Relaxed structures: Hf2TiSe3Te3

Hydrostatic pressure was applied to Hf2TiSe3Te3. The atoms and the lattice relaxed at each pressure.

Hf2TiSe3Te3 (P3m1), relaxed in rev-vdW-DF2 (CP2K):
{"group": "P3m1", "cell": {"a": 3.793, "c": 19.53}, "sites": [["Hf", "1a", 0, 0, 0.3349], ["Hf", "1a", 0, 0, 0.9938], ["Se", "1b", "1/3", "2/3", 0.4152], ["Se", "1c", "2/3", "1/3", 0.2545], ["Se", "1c", "2/3", "1/3", 0.9156], ["Te", "1b", "1/3", "2/3", 0.0901], ["Te", "1b", "1/3", "2/3", 0.7533], ["Te", "1c", "2/3", "1/3", 0.5774], ["Ti", "1a", 0, 0, 0.6653]]}

Hf2TiSe3Te3 (P3m1), at 0.5 GPa, relaxed in r2SCAN+D3(BJ) (our DFT code):
{"group": "P3m1", "cell": {"a": 3.775, "c": 19.263}, "sites": [["Hf", "1a", 0, 0, 0.3346], ["Hf", "1a", 0, 0, 0.9937], ["Se", "1b", "1/3", "2/3", 0.4148], ["Se", "1c", "2/3", "1/3", 0.2543], ["Se", "1c", "2/3", "1/3", 0.9158], ["Te", "1b", "1/3", "2/3", 0.0904], ["Te", "1b", "1/3", "2/3", 0.7535], ["Te", "1c", "2/3", "1/3", 0.5774], ["Ti", "1a", 0, 0, 0.6654]]}

Hf2TiSe3Te3 (P3m1), at 0.5 GPa, relaxed in rVV10 (our DFT code):
{"group": "P3m1", "cell": {"a": 3.816, "c": 19.325}, "sites": [["Hf", "1a", 0, 0, 0.3344], ["Hf", "1a", 0, 0, 0.994], ["Se", "1b", "1/3", "2/3", 0.4161], ["Se", "1c", "2/3", "1/3", 0.2527], ["Se", "1c", "2/3", "1/3", 0.9147], ["Te", "1b", "1/3", "2/3", 0.0922], ["Te", "1b", "1/3", "2/3", 0.7548], ["Te", "1c", "2/3", "1/3", 0.5759], ["Ti", "1a", 0, 0, 0.6653]]}

Hf2TiSe3Te3 (P3m1), at 0.5 GPa, relaxed in HSE06+D3(BJ) (our DFT code):
{"group": "P3m1", "cell": {"a": 3.708, "c": 18.519}, "sites": [["Hf", "1a", 0, 0, 0.3348], ["Hf", "1a", 0, 0, 0.9936], ["Se", "1b", "1/3", "2/3", 0.4196], ["Se", "1c", "2/3", "1/3", 0.2501], ["Se", "1c", "2/3", "1/3", 0.9109], ["Te", "1b", "1/3", "2/3", 0.0945], ["Te", "1b", "1/3", "2/3", 0.7567], ["Te", "1c", "2/3", "1/3", 0.5744], ["Ti", "1a", 0, 0, 0.6655]]}

Hf2TiSe3Te3 (P3m1), at 0.5 GPa, relaxed in rev-vdW-DF2 (CP2K):
{"group": "P3m1", "cell": {"a": 3.781, "c": 19.338}, "sites": [["Hf", "1a", 0, 0, 0.3348], ["Hf", "1a", 0, 0, 0.9939], ["Se", "1b", "1/3", "2/3", 0.4161], ["Se", "1c", "2/3", "1/3", 0.2535], ["Se", "1c", "2/3", "1/3", 0.9147], ["Te", "1b", "1/3", "2/3", 0.0912], ["Te", "1b", "1/3", "2/3", 0.7541], ["Te", "1c", "2/3", "1/3", 0.5765], ["Ti", "1a", 0, 0, 0.6652]]}

Hf2TiSe3Te3 (P3m1), at 1 GPa, relaxed in r2SCAN+D3(BJ) (our DFT code):
{"group": "P3m1", "cell": {"a": 3.764, "c": 19.096}, "sites": [["Hf", "1a", 0, 0, 0.3346], ["Hf", "1a", 0, 0, 0.9938], ["Se", "1b", "1/3", "2/3", 0.4156], ["Se", "1c", "2/3", "1/3", 0.2534], ["Se", "1c", "2/3", "1/3", 0.915], ["Te", "1b", "1/3", "2/3", 0.0914], ["Te", "1b", "1/3", "2/3", 0.7543], ["Te", "1c", "2/3", "1/3", 0.5766], ["Ti", "1a", 0, 0, 0.6654]]}

Hf2TiSe3Te3 (P3m1), at 1 GPa, relaxed in rVV10 (our DFT code):
{"group": "P3m1", "cell": {"a": 3.804, "c": 19.178}, "sites": [["Hf", "1a", 0, 0, 0.3344], ["Hf", "1a", 0, 0, 0.994], ["Se", "1b", "1/3", "2/3", 0.4168], ["Se", "1c", "2/3", "1/3", 0.2519], ["Se", "1c", "2/3", "1/3", 0.9139], ["Te", "1b", "1/3", "2/3", 0.093], ["Te", "1b", "1/3", "2/3", 0.7555], ["Te", "1c", "2/3", "1/3", 0.5752], ["Ti", "1a", 0, 0, 0.6652]]}

Hf2TiSe3Te3 (P3m1), at 1 GPa, relaxed in HSE06+D3(BJ) (our DFT code):
{"group": "P3m1", "cell": {"a": 3.696, "c": 18.423}, "sites": [["Hf", "1a", 0, 0, 0.3348], ["Hf", "1a", 0, 0, 0.9937], ["Se", "1b", "1/3", "2/3", 0.4201], ["Se", "1c", "2/3", "1/3", 0.2495], ["Se", "1c", "2/3", "1/3", 0.9103], ["Te", "1b", "1/3", "2/3", 0.0952], ["Te", "1b", "1/3", "2/3", 0.7572], ["Te", "1c", "2/3", "1/3", 0.5738], ["Ti", "1a", 0, 0, 0.6654]]}

Hf2TiSe3Te3 (P3m1), at 1 GPa, relaxed in rev-vdW-DF2 (CP2K):
{"group": "P3m1", "cell": {"a": 3.77, "c": 19.174}, "sites": [["Hf", "1a", 0, 0, 0.3348], ["Hf", "1a", 0, 0, 0.9937], ["Se", "1b", "1/3", "2/3", 0.4169], ["Se", "1c", "2/3", "1/3", 0.2527], ["Se", "1c", "2/3", "1/3", 0.9137], ["Te", "1b", "1/3", "2/3", 0.0919], ["Te", "1b", "1/3", "2/3", 0.755], ["Te", "1c", "2/3", "1/3", 0.5759], ["Ti", "1a", 0, 0, 0.6654]]}

Hf2TiSe3Te3 (P3m1), at 1.5 GPa, relaxed in r2SCAN+D3(BJ) (our DFT code):
{"group": "P3m1", "cell": {"a": 3.752, "c": 18.957}, "sites": [["Hf", "1a", 0, 0, 0.3345], ["Hf", "1a", 0, 0, 0.9938], ["Se", "1b", "1/3", "2/3", 0.4163], ["Se", "1c", "2/3", "1/3", 0.2527], ["Se", "1c", "2/3", "1/3", 0.9143], ["Te", "1b", "1/3", "2/3", 0.0922], ["Te", "1b", "1/3", "2/3", 0.755], ["Te", "1c", "2/3", "1/3", 0.5758], ["Ti", "1a", 0, 0, 0.6653]]}

Hf2TiSe3Te3 (P3m1), at 1.5 GPa, relaxed in rVV10 (our DFT code):
{"group": "P3m1", "cell": {"a": 3.792, "c": 19.048}, "sites": [["Hf", "1a", 0, 0, 0.3344], ["Hf", "1a", 0, 0, 0.9941], ["Se", "1b", "1/3", "2/3", 0.4176], ["Se", "1c", "2/3", "1/3", 0.2512], ["Se", "1c", "2/3", "1/3", 0.9132], ["Te", "1b", "1/3", "2/3", 0.0937], ["Te", "1b", "1/3", "2/3", 0.7561], ["Te", "1c", "2/3", "1/3", 0.5745], ["Ti", "1a", 0, 0, 0.6652]]}

Hf2TiSe3Te3 (P3m1), at 1.5 GPa, relaxed in HSE06+D3(BJ) (our DFT code):
{"group": "P3m1", "cell": {"a": 3.685, "c": 18.336}, "sites": [["Hf", "1a", 0, 0, 0.3348], ["Hf", "1a", 0, 0, 0.9937], ["Se", "1b", "1/3", "2/3", 0.4207], ["Se", "1c", "2/3", "1/3", 0.2489], ["Se", "1c", "2/3", "1/3", 0.9097], ["Te", "1b", "1/3", "2/3", 0.0958], ["Te", "1b", "1/3", "2/3", 0.7577], ["Te", "1c", "2/3", "1/3", 0.5732], ["Ti", "1a", 0, 0, 0.6654]]}

Hf2TiSe3Te3 (P3m1), at 1.5 GPa, relaxed in rev-vdW-DF2 (CP2K):
{"group": "P3m1", "cell": {"a": 3.759, "c": 19.033}, "sites": [["Hf", "1a", 0, 0, 0.3349], ["Hf", "1a", 0, 0, 0.9938], ["Se", "1b", "1/3", "2/3", 0.4176], ["Se", "1c", "2/3", "1/3", 0.252], ["Se", "1c", "2/3", "1/3", 0.913], ["Te", "1b", "1/3", "2/3", 0.0928], ["Te", "1b", "1/3", "2/3", 0.7556], ["Te", "1c", "2/3", "1/3", 0.5751], ["Ti", "1a", 0, 0, 0.6653]]}

Hf2TiSe3Te3 (P3m1), at 2 GPa, relaxed in r2SCAN+D3(BJ) (our DFT code):
{"group": "P3m1", "cell": {"a": 3.742, "c": 18.836}, "sites": [["Hf", "1a", 0, 0, 0.3345], ["Hf", "1a", 0, 0, 0.9939], ["Se", "1b", "1/3", "2/3", 0.417], ["Se", "1c", "2/3", "1/3", 0.252], ["Se", "1c", "2/3", "1/3", 0.9136], ["Te", "1b", "1/3", "2/3", 0.0929], ["Te", "1b", "1/3", "2/3", 0.7556], ["Te", "1c", "2/3", "1/3", 0.5752], ["Ti", "1a", 0, 0, 0.6653]]}

Hf2TiSe3Te3 (P3m1), at 2 GPa, relaxed in rVV10 (our DFT code):
{"group": "P3m1", "cell": {"a": 3.781, "c": 18.932}, "sites": [["Hf", "1a", 0, 0, 0.3344], ["Hf", "1a", 0, 0, 0.9941], ["Se", "1b", "1/3", "2/3", 0.4182], ["Se", "1c", "2/3", "1/3", 0.2506], ["Se", "1c", "2/3", "1/3", 0.9125], ["Te", "1b", "1/3", "2/3", 0.0944], ["Te", "1b", "1/3", "2/3", 0.7567], ["Te", "1c", "2/3", "1/3", 0.5739], ["Ti", "1a", 0, 0, 0.6652]]}

Hf2TiSe3Te3 (P3m1), at 2 GPa, relaxed in HSE06+D3(BJ) (our DFT code):
{"group": "P3m1", "cell": {"a": 3.673, "c": 18.26}, "sites": [["Hf", "1a", 0, 0, 0.3347], ["Hf", "1a", 0, 0, 0.9938], ["Se", "1b", "1/3", "2/3", 0.4212], ["Se", "1c", "2/3", "1/3", 0.2484], ["Se", "1c", "2/3", "1/3", 0.9092], ["Te", "1b", "1/3", "2/3", 0.0963], ["Te", "1b", "1/3", "2/3", 0.7582], ["Te", "1c", "2/3", "1/3", 0.5727], ["Ti", "1a", 0, 0, 0.6654]]}

Hf2TiSe3Te3 (P3m1), at 2 GPa, relaxed in rev-vdW-DF2 (CP2K):
{"group": "P3m1", "cell": {"a": 3.749, "c": 18.909}, "sites": [["Hf", "1a", 0, 0, 0.3345], ["Hf", "1a", 0, 0, 0.9939], ["Se", "1b", "1/3", "2/3", 0.418], ["Se", "1c", "2/3", "1/3", 0.2511], ["Se", "1c", "2/3", "1/3", 0.9125], ["Te", "1b", "1/3", "2/3", 0.0936], ["Te", "1b", "1/3", "2/3", 0.7563], ["Te", "1c", "2/3", "1/3", 0.5747], ["Ti", "1a", 0, 0, 0.6654]]}
